Ca2ZnP2 (I4/mmm)

This crystal was modelled from Ca2ZnN2 (I4/mmm) by replacing N by P.

PBEsol: plane-wave DFT (VASP), gave the structure
PET-OMAD-S: machine-learned potential, relaxed for itself
r2SCAN: meta-GGA DFT (GPAW), at the PBEsol geometry
PBE: all-electron DFT (FLEUR), at the PBEsol geometry

Computing times, on virtual CPUs of a shared server
Method | k-points | One run
PBEsol (VASP) | 6×6×6 | not given
PBE (FLEUR) | 6×6×6 | 7.2 min on 4 CPUs
r2SCAN (GPAW) | 6×6×6 | not given
PET-OMAD-S | n/a | under 1 s on 1 CPU
One run is the wall time to compute the 5-atom cell from scratch, at fixed geometry with those k-points, plus any analysis of its bands, orbitals and charges, which differs between methods.

The formation energy's elemental references include orthorhombic P.

The crystal is tetragonal (I4/mmm). Its primitive cell in fractional coordinates:
a, b, c = 4.113, 4.113, 7.976 Å; α, β, γ = 104.94°, 75.06°, 90°
P 0.8528 0.1472 0.2944
P 0.1472 0.8528 0.7056
Ca 0.661 0.339 0.678
Ca 0.339 0.661 0.322
Zn 0 0 0

Ca has 5 P at 2.85 to 2.92 Å.

Property | Method and value
Band gap (eV) | PBEsol gives 0.24, r2SCAN gives 0.51, PBE gives 0.32
Formation energy (eV/atom) | PBEsol gives −0.833, PET-OMAD-S gives −0.848
Volume per atom (Å³) | PBEsol gives 25.13, PET-OMAD-S gives 25.04
Bulk modulus (GPa) | PET-OMAD-S gives 42
Highest TO phonon at Γ (cm⁻¹) | PBEsol gives 420, PET-OMAD-S gives 423

At 0 K, PBEsol finds almost no stiffness against one strain.